Magnetic moments of SrCuVF7 (C2)

The starting structure is that of BaCuFeF7 (C2), with Fe replaced by V, and Ba replaced by Sr.

VASP relaxed the atoms and the lattice in PBE+U, with PBE PAW potentials (F, V_pv, Cu, Sr_sv), a 520 eV cutoff, Gaussian smearing of 0.05 eV, U = 3.25 eV on V d and 4×4×5 k-points along the computed cell's own vectors. r2SCAN was run once at that geometry, with no U, from the same starting spins. The spins are collinear and spin–orbit coupling is left out, so no moment has an orbital part. An atom's moment is the part within a sphere round it, so the atoms' moments needn't add up to the cell's. In a test, such moments on V to Ni lay typically 0.2 to 0.4 μB from measured ordered moments. In a test, a search of spin orders like the one below ended with antiparallel spins for three in four known antiferromagnets, and with parallel ones for seven in eight ferromagnets.

Computing times, on virtual CPUs of a shared server
Method | k-points | Work | Runs | Total CPU time
PBE+U (VASP) | 4×4×5 | 1 cell of 20 atoms, relaxed | 9 | 44 h
r2SCAN (VASP) | 4×4×5 | 1 cell of 20 atoms, fixed geometry | 1 | 6.3 h
A total includes any relaxation, mostly from another method's geometry, and further runs for band edges, spin states, other properties or references, whose cells and meshes can differ.

The PBE+U formation energy is against the pure elements, each relaxed by the same method but with no U on V. It includes the fitted corrections of Wang et al. (2021) that the Materials Project uses: −0.462 eV for each F and −1.700 eV for each V. In a test on known compounds, such values lay typically 0.05 eV per atom from measured enthalpies, and over 0.18 in one case of ten. It doesn't show whether the crystal is stable against other compounds.

Net spin moment of the 20-atom cell: PBE+U gives 2.00 μB, r2SCAN gives 2.00 μB
Formation energy: PBE+U gives −3.079 eV/atom
Volume: PBE+U gives 13.28 Å³ per atom

In PBE+U the state given has antiparallel spins that don't cancel, and a gap at the computed k-points. Its spins started with sizes of 3 μB on V and 1 μB on Cu. The crystal was first relaxed from a start with parallel spins, and two other patterns of signs were then tried at that geometry. The lower lay 17 meV per atom of Cu or V below the first state, so it was relaxed in its turn and is the one given. The first had parallel spins, with a net moment of 6.00 μB for this cell. An order that wasn't tried may lie lower. The relaxation kept the symmetry of the atoms and their starting spins. Any distortions of under 0.02 Å were then averaged out.

The crystal is monoclinic, C2 (No. 5), with a = 10.530 Å, b = 9.572 Å, c = 5.837 Å, β = 115.5°. These and the sites are of the conventional cell, and the computed one has 20 atoms.

Element | Site | Position | Spin moment in PBE+U (μB) | Spin moment in r2SCAN (μB)
F | 4c | 0.1339, 0.4722, 0.2831 | −0.08 | −0.07
F | 4c | 0.3754, 0.0310, 0.2215 | 0.00 | 0.01
F | 4c | 0.2324, 0.2152, 0.4376 | −0.04 | −0.03
F | 4c | 0.2399, 0.7677, 0.0004 | 0.00 | 0.00
F | 4c | 0.1157, 0.0577, 0.7484 | −0.05 | −0.04
F | 4c | 0.1240, 0.9400, 0.2152 | −0.01 | 0.00
F | 2b | 0, 0.8057, 1/2 | −0.11 | −0.09
F | 2a | 0, 0.2041, 0 | 0.00 | 0.00
V | 4c | 0.1875, 0.1079, 0.1151 | 1.86 | 1.80
Cu | 4c | 0.3176, 0.3986, 0.3811 | −0.70 | −0.73
Sr | 2b | 0, 0.3314, 1/2 | 0.00 | 0.00
Sr | 2a | 0, 0.6781, 0 | 0.00 | 0.00